Trigonal In2MgHfSe4 from first principles

In2MgHfSe4 was modelled from Cu2ZnSiO4 (P-3m1; itself made from CuInO2 by substitution) by replacing Zn by Mg, then replacing Si by Hf, then replacing O by Se, then replacing Cu by In.

How was it computed?
We optimised the atoms and lattice with plane-wave PBEsol in VASP, keeping the symmetry.

Computing times, on virtual CPUs of a shared server
Method | k-points | One run
PBEsol (VASP) | 11×11×3 | 3.8 min on 2 CPUs
One run is the wall time to compute the 8-atom cell from scratch, at fixed geometry with those k-points, plus any analysis of its bands, orbitals and charges, which differs between methods.

The cell's proportions changed by 26% as it relaxed. A machine-learned potential finds that this structure, once disturbed, distorts and gains at least 164 meV per atom. The density of states is a broadened average over interpolated bands, and can be 20% or more from the value at the Fermi level itself.

What does the calculation predict?
Property | PBEsol
Formation energy (eV/atom) | −0.679
Volume per atom (Å³) | 26.44
Density of states at E_F (states/eV per atom) | 0.46

It has no band gap in PBEsol, and the states at the Fermi level are mainly Se p. The machine-learned potential PET-OMat-S has no result, as it relaxes the crystal to another structure.

Where are the atoms?
The crystal is trigonal, P-3m1 (No. 164), with a = 3.647 Å, c = 18.360 Å. Its sites are Se 2d (1/3, 2/3, 0.0861), 2d (1/3, 2/3, 0.4127); Hf 1b (0, 0, 1/2); In 2d (1/3, 2/3, 0.2328); Mg 1a (0, 0, 0).